Relaxed structures: SiGe

Biaxial strain was applied to SiGe in the (10-10) plane. Positive strain is tensile. The atoms and the rest of the lattice relaxed, so that the only stress is the imposed one.

SiGe (P63mc), relaxed in PW91 (VASP):
{"group": "P6_3mc", "cell": {"a": 3.942, "c": 6.51}, "sites": [["Ge", "2b", "1/3", "2/3", 0.5629], ["Si", "2b", "1/3", "2/3", 0.9371]]}

SiGe (P63mc), +0.8% biaxial strain in the (10-10) plane, relaxed in PBEsol (GPAW):
{"group": "Cmc2_1", "cell": {"a": 3.944, "b": 6.753, "c": 6.515}, "sites": [["Ge", "4a", 0, 0.3326, 0.0633], ["Si", "4a", 0, 0.3329, 0.4367]]}

SiGe (P63mc), +0.8% biaxial strain in the (10-10) plane, relaxed in PBE (CP2K):
{"group": "Cmc2_1", "cell": {"a": 3.984, "b": 6.825, "c": 6.583}, "sites": [["Ge", "4a", 0, 0.3328, 0.4368], ["Si", "4a", 0, 0.3329, 0.0632]]}

SiGe (P63mc), +1.6% biaxial strain in the (10-10) plane, relaxed in PBEsol (GPAW):
{"group": "Cmc2_1", "cell": {"a": 3.975, "b": 6.73, "c": 6.566}, "sites": [["Ge", "4a", 0, 0.332, 0.0636], ["Si", "4a", 0, 0.3324, 0.4364]]}

SiGe (P63mc), +1.6% biaxial strain in the (10-10) plane, relaxed in PBE (CP2K):
{"group": "Cmc2_1", "cell": {"a": 4.016, "b": 6.806, "c": 6.635}, "sites": [["Ge", "4a", 0, 0.3323, 0.0634], ["Si", "4a", 0, 0.3325, 0.4366]]}

SiGe (P63mc), +2.4% biaxial strain in the (10-10) plane, relaxed in PBEsol (GPAW):
{"group": "Cmc2_1", "cell": {"a": 4.007, "b": 6.707, "c": 6.618}, "sites": [["Ge", "4a", 0, 0.3314, 0.0638], ["Si", "4a", 0, 0.3319, 0.4362]]}

SiGe (P63mc), +2.4% biaxial strain in the (10-10) plane, relaxed in PW91 (VASP):
{"group": "Cmc2_1", "cell": {"a": 4.036, "b": 6.768, "c": 6.666}, "sites": [["Ge", "4a", 0, 0.3316, 0.0636], ["Si", "4a", 0, 0.3321, 0.4364]]}

SiGe (P63mc), +2.4% biaxial strain in the (10-10) plane, relaxed in r2SCAN (VASP):
{"group": "Cmc2_1", "cell": {"a": 3.997, "b": 6.701, "c": 6.607}, "sites": [["Ge", "4a", 0, 0.3315, 0.0637], ["Si", "4a", 0, 0.3322, 0.4363]]}

SiGe (P63mc), +2.4% biaxial strain in the (10-10) plane, relaxed in PBE (CP2K):
{"group": "Cmc2_1", "cell": {"a": 4.047, "b": 6.787, "c": 6.688}, "sites": [["Ge", "4a", 0, 0.3318, 0.0636], ["Si", "4a", 0, 0.332, 0.4364]]}

SiGe (P63mc), +2.4% biaxial strain in the (10-10) plane, other dimensions held, relaxed in PBEsol (GPAW):
{"group": "Cmc2_1", "cell": {"a": 4.007, "b": 6.777, "c": 6.618}, "sites": [["Ge", "4a", 0, 0.3321, 0.0635], ["Si", "4a", 0, 0.3324, 0.4365]]}

SiGe (P63mc), +2.4% biaxial strain in the (10-10) plane, other dimensions held, relaxed in PBE (CP2K):
{"group": "Cmc2_1", "cell": {"a": 4.047, "b": 6.846, "c": 6.688}, "sites": [["Ge", "4a", 0, 0.3322, 0.0634], ["Si", "4a", 0, 0.3324, 0.4366]]}
